Relaxed structures: Rb2NaYF6

In Rb2NaYF6, one Y atom in 4 was replaced by Sc or Zr. All runs used one cell of 40 atoms, in which the atoms and the lattice relaxed.

Rb2NaYF6 (Fm-3m), relaxed in r2SCAN (VASP):
{"group": "Fm-3m", "cell": {"a": 8.816}, "sites": [["F", "24e", 0, 0, 0.2451], ["Na", "4b", 0, 0, 0.5], ["Rb", "8c", 0.25, 0.25, 0.25], ["Y", "4a", 0, 0, 0]]}

Sc substituting for Y in Rb2NaYF6 (Fm-3m), 1 in 4, relaxed in r2SCAN (VASP) (doubtful):
{"group": "Pm-3m", "cell": {"a": 8.76}, "sites": [["F", "6e", 0, 0, 0.232], ["F", "6f", 0.2454, 0.5, 0.5], ["F", "12h", 0, 0.2533, 0.5], ["Na", "1b", 0.5, 0.5, 0.5], ["Na", "3d", 0, 0, 0.5], ["Rb", "8g", 0.2472, 0.2472, 0.2472], ["Sc", "1a", 0, 0, 0], ["Y", "3c", 0, 0.5, 0.5]]}

Sc substituting for Y in Rb2NaYF6 (Fm-3m), 1 in 4, relaxed in PBE (GPAW):
{"group": "Pm-3m", "cell": {"a": 8.93}, "sites": [["F", "6e", 0, 0, 0.2286], ["F", "6f", 0.2419, 0.5, 0.5], ["F", "12h", 0, 0.2566, 0.5], ["Na", "1b", 0.5, 0.5, 0.5], ["Na", "3d", 0, 0, 0.5], ["Rb", "8g", 0.2468, 0.2468, 0.2468], ["Sc", "1a", 0, 0, 0], ["Y", "3c", 0, 0.5, 0.5]]}

Zr substituting for Y in Rb2NaYF6 (Fm-3m), 1 in 4, spin-polarized, relaxed in r2SCAN (VASP) (doubtful):
{"group": "Pm-3m", "cell": {"a": 8.794}, "sites": [["F", "6e", 0, 0, 0.2412], ["F", "6f", 0.2452, 0.5, 0.5], ["F", "12h", 0, 0.2542, 0.5], ["Na", "1b", 0.5, 0.5, 0.5], ["Na", "3d", 0, 0, 0.5], ["Rb", "8g", 0.2486, 0.2486, 0.2486], ["Y", "3c", 0, 0.5, 0.5], ["Zr", "1a", 0, 0, 0]]}

Zr substituting for Y in Rb2NaYF6 (Fm-3m), 1 in 4, spin-polarized, relaxed in PBE (GPAW):
{"group": "Pm-3m", "cell": {"a": 8.981}, "sites": [["F", "6e", 0, 0, 0.2341], ["F", "6f", 0.2416, 0.5, 0.5], ["F", "12h", 0, 0.2577, 0.5], ["Na", "1b", 0.5, 0.5, 0.5], ["Na", "3d", 0, 0, 0.5], ["Rb", "8g", 0.2507, 0.2507, 0.2507], ["Y", "3c", 0, 0.5, 0.5], ["Zr", "1a", 0, 0, 0]]}
